Crystal record: K2Sb2Fe2O7 (P-3m1)

The starting structure is that of K2Sb2Al2O7 (P-3m1), with Al replaced by Fe.

Method
VASP relaxed the atoms and the lattice in PBE+U, with PBE PAW potentials (O, K_sv, Fe_pv, Sb), a 520 eV cutoff, Gaussian smearing of 0.05 eV, U = 5.3 eV on Fe d and 4×3×2 k-points along the computed cell's own vectors. r2SCAN was run once at that geometry, with no U, from the same starting spins. The spins are collinear and spin–orbit coupling is left out, so no moment has an orbital part. An atom's moment is the part within a sphere round it, so the atoms' moments needn't add up to the cell's. In a test, such moments on V to Ni lay typically 0.2 to 0.4 μB from measured ordered moments. In a test, a search of spin orders like the one below ended with antiparallel spins for three in four known antiferromagnets, and with parallel ones for seven in eight ferromagnets.

Computing times, on virtual CPUs of a shared Intel Xeon server
Method | k-points | Work | Runs | Total CPU time
PBE+U (VASP) | 4×3×2 | 1 cell of 26 atoms, relaxed | 8 | 5.6 h
r2SCAN (VASP) | 4×3×2 | 1 cell of 26 atoms, fixed geometry | 1 | 81 min
A total includes any relaxation, mostly from another method's geometry, and further runs for band edges, spin states, other properties or references, whose cells and meshes can differ.

The PBE+U formation energy is against the pure elements, each relaxed by the same method but with no U on Fe. It includes the fitted corrections of Wang et al. (2021) that the Materials Project uses: −0.687 eV for each O and −2.256 eV for each Fe. In a test on known compounds, such values lay typically 0.05 eV per atom from measured enthalpies, and over 0.18 in one case of ten. It doesn't show whether the crystal is stable against other compounds.

Structure
The crystal is trigonal (P-3m1). Its 26-atom cell in JSON:
{"lattice_angstrom": [[-5.9372, 0.0, 0.0], [0.0, 0.0, -8.4081], [0.0, -10.2835, 0.0]], "species": ["O", "O", "O", "O", "O", "O", "O", "O", "O", "O", "O", "O", "O", "O", "K", "K", "K", "K", "Fe", "Fe", "Fe", "Fe", "Sb", "Sb", "Sb", "Sb"], "fractional": [[0.5, 0.7026, 0.6739], [0.0, 0.2974, 0.8261], [0.2392, 0.2974, 0.5869], [0.7392, 0.7026, 0.9131], [0.0, 0.0, 0.0], [0.2608, 0.7026, 0.9131], [0.7608, 0.2974, 0.5869], [0.0, 0.7026, 0.1739], [0.5, 0.2974, 0.3261], [0.7392, 0.2974, 0.0869], [0.2392, 0.7026, 0.4131], [0.5, 0.0, 0.5], [0.7608, 0.7026, 0.4131], [0.2608, 0.2974, 0.0869], [0.0, 0.5904, 0.6667], [0.5, 0.4096, 0.8333], [0.5, 0.5904, 0.1667], [0.0, 0.4096, 0.3333], [0.0, 0.7824, 0.0], [0.0, 0.2176, 0.0], [0.5, 0.7824, 0.5], [0.5, 0.2176, 0.5], [0.0, 0.1667, 0.6667], [0.5, 0.8333, 0.8333], [0.5, 0.1667, 0.1667], [0.0, 0.8333, 0.3333]]}

Spin moments in μB, in the same order of atoms:
PBE+U: −0.10 −0.10 0.11 0.11 0.00 0.11 0.11 0.10 0.10 −0.11 −0.11 0.00 −0.11 −0.11 0.00 0.00 0.00 0.00 4.18 −4.18 −4.18 4.18 0.01 0.01 −0.01 −0.01
r2SCAN: −0.13 −0.13 0.14 0.14 0.00 0.14 0.14 0.13 0.13 −0.14 −0.14 0.00 −0.14 −0.14 0.00 0.00 0.00 0.00 3.95 −3.95 −3.95 3.95 0.01 0.01 −0.01 −0.01

Results
Property | Method and value
Net spin moment of the 26-atom cell | PBE+U gives 0.00 μB, r2SCAN gives 0.00 μB
Formation energy | PBE+U gives −1.843 eV/atom
Volume | PBE+U gives 19.74 Å³ per atom

In PBE+U the state given has antiparallel spins that cancel, and a gap at the computed k-points. Its spins started with sizes of 5 μB on Fe. The cell was doubled to hold this order. The crystal was first relaxed from a start with parallel spins, and two other patterns of signs were then tried at that geometry. The lower lay 123 meV per atom of Fe below the first state, so it was relaxed in its turn and is the one given. The first had parallel spins, with a net moment of 20.00 μB for this cell. An order that wasn't tried may lie lower. The relaxation kept the symmetry of the atoms and their starting spins. Any distortions of under 0.02 Å were then averaged out.